Relaxed structures: TiIrPt2

In TiIrPt2, a fraction x of the Pt atoms was replaced by Rh. Every composition used one cell of 8 atoms with 4 of these sites, and the atoms and the lattice relaxed.

TiIrPt2 (P4/mmm), relaxed in SOGGA (VASP):
{"group": "P4/mmm", "cell": {"a": 3.829, "c": 3.917}, "sites": [["Ir", "1c", 0.5, 0.5, 0], ["Pt", "2e", 0, 0.5, 0.5], ["Ti", "1a", 0, 0, 0]]}

TiIrPt2 (P4/mmm), relaxed in HSEsol (our DFT code):
{"group": "P4/mmm", "cell": {"a": 3.816, "c": 3.918}, "sites": [["Ir", "1c", 0.5, 0.5, 0], ["Pt", "2e", 0, 0.5, 0.5], ["Ti", "1a", 0, 0, 0]]}

Ti2Ir2RhPt3 (Fmmm), relaxed in PBEsol (our DFT code):
{"group": "Fmmm", "cell": {"a": 7.627, "b": 7.683, "c": 7.815}, "sites": [["Ir", "8c", 0, 0.25, 0.25], ["Pt", "4a", 0, 0, 0], ["Pt", "8e", 0.25, 0.25, 0], ["Rh", "4b", 0, 0, 0.5], ["Ti", "8d", 0.25, 0, 0.25]]}

Ti2Ir2RhPt3 (Fmmm), relaxed in HSE06 (our DFT code):
{"group": "Fmmm", "cell": {"a": 7.624, "b": 7.688, "c": 7.838}, "sites": [["Ir", "8c", 0, 0.25, 0.25], ["Pt", "4a", 0, 0, 0], ["Pt", "8e", 0.25, 0.25, 0], ["Rh", "4b", 0, 0, 0.5], ["Ti", "8d", 0.25, 0, 0.25]]}

Ti2Ir2RhPt3 (Fmmm), relaxed in HSEsol (our DFT code):
{"group": "Fmmm", "cell": {"a": 7.573, "b": 7.635, "c": 7.783}, "sites": [["Ir", "8c", 0, 0.25, 0.25], ["Pt", "4a", 0, 0, 0], ["Pt", "8e", 0.25, 0.25, 0], ["Rh", "4b", 0, 0, 0.5], ["Ti", "8d", 0.25, 0, 0.25]]}

TiIrRhPt (Pmmm), relaxed in PBEsol (our DFT code):
{"group": "Pmmm", "cell": {"a": 3.792, "b": 3.842, "c": 3.879}, "sites": [["Ir", "1f", 0.5, 0.5, 0], ["Pt", "1g", 0, 0.5, 0.5], ["Rh", "1d", 0.5, 0, 0.5], ["Ti", "1a", 0, 0, 0]]}

TiIrRhPt (Pmmm), relaxed in SOGGA (VASP):
{"group": "Pmmm", "cell": {"a": 3.779, "b": 3.83, "c": 3.866}, "sites": [["Ir", "1f", 0.5, 0.5, 0], ["Pt", "1g", 0, 0.5, 0.5], ["Rh", "1d", 0.5, 0, 0.5], ["Ti", "1a", 0, 0, 0]]}

TiIrRhPt (Pmmm), relaxed in r2SCAN+SOC (our DFT code):
{"group": "Pmmm", "cell": {"a": 3.809, "b": 3.863, "c": 3.899}, "sites": [["Ir", "1f", 0.5, 0.5, 0], ["Pt", "1g", 0, 0.5, 0.5], ["Rh", "1d", 0.5, 0, 0.5], ["Ti", "1a", 0, 0, 0]]}

TiIrRhPt (Pmmm), relaxed in HSE06 (our DFT code):
{"group": "Pmmm", "cell": {"a": 3.787, "b": 3.847, "c": 3.888}, "sites": [["Ir", "1f", 0.5, 0.5, 0], ["Pt", "1g", 0, 0.5, 0.5], ["Rh", "1d", 0.5, 0, 0.5], ["Ti", "1a", 0, 0, 0]]}

TiIrRhPt (Pmmm), relaxed in HSEsol (our DFT code):
{"group": "Pmmm", "cell": {"a": 3.762, "b": 3.82, "c": 3.861}, "sites": [["Ir", "1f", 0.5, 0.5, 0], ["Pt", "1g", 0, 0.5, 0.5], ["Rh", "1d", 0.5, 0, 0.5], ["Ti", "1a", 0, 0, 0]]}

Ti2Ir2Rh3Pt (Fmmm), relaxed in PBEsol (our DFT code):
{"group": "Fmmm", "cell": {"a": 7.607, "b": 7.643, "c": 7.694}, "sites": [["Ir", "8d", 0.25, 0, 0.25], ["Pt", "4a", 0, 0, 0], ["Rh", "4b", 0, 0, 0.5], ["Rh", "8e", 0.25, 0.25, 0], ["Ti", "8c", 0, 0.25, 0.25]]}

Ti2Ir2Rh3Pt (Fmmm), relaxed in HSE06 (our DFT code):
{"group": "Fmmm", "cell": {"a": 7.588, "b": 7.648, "c": 7.725}, "sites": [["Ir", "8d", 0.25, 0, 0.25], ["Pt", "4a", 0, 0, 0], ["Rh", "4b", 0, 0, 0.5], ["Rh", "8e", 0.25, 0.25, 0], ["Ti", "8c", 0, 0.25, 0.25]]}

Ti2Ir2Rh3Pt (Fmmm), relaxed in HSEsol (our DFT code):
{"group": "Fmmm", "cell": {"a": 7.536, "b": 7.594, "c": 7.669}, "sites": [["Ir", "8d", 0.25, 0, 0.25], ["Pt", "4a", 0, 0, 0], ["Rh", "4b", 0, 0, 0.5], ["Rh", "8e", 0.25, 0.25, 0], ["Ti", "8c", 0, 0.25, 0.25]]}

TiIrRh2 (P4/mmm), relaxed in SOGGA (VASP):
{"group": "P4/mmm", "cell": {"a": 3.796, "c": 3.805}, "sites": [["Ir", "1c", 0.5, 0.5, 0], ["Rh", "2e", 0, 0.5, 0.5], ["Ti", "1a", 0, 0, 0]]}

TiIrRh2 (P4/mmm), relaxed in r2SCAN+SOC (our DFT code):
{"group": "P4/mmm", "cell": {"a": 3.828, "c": 3.835}, "sites": [["Ir", "1c", 0.5, 0.5, 0], ["Rh", "2e", 0, 0.5, 0.5], ["Ti", "1a", 0, 0, 0]]}

TiIrRh2 (P4/mmm), relaxed in HSE06 (our DFT code):
{"group": "P4/mmm", "cell": {"a": 3.802, "c": 3.834}, "sites": [["Ir", "1c", 0.5, 0.5, 0], ["Rh", "2e", 0, 0.5, 0.5], ["Ti", "1a", 0, 0, 0]]}

TiIrRh2 (P4/mmm), relaxed in HSEsol (our DFT code):
{"group": "P4/mmm", "cell": {"a": 3.775, "c": 3.807}, "sites": [["Ir", "1c", 0.5, 0.5, 0], ["Rh", "2e", 0, 0.5, 0.5], ["Ti", "1a", 0, 0, 0]]}
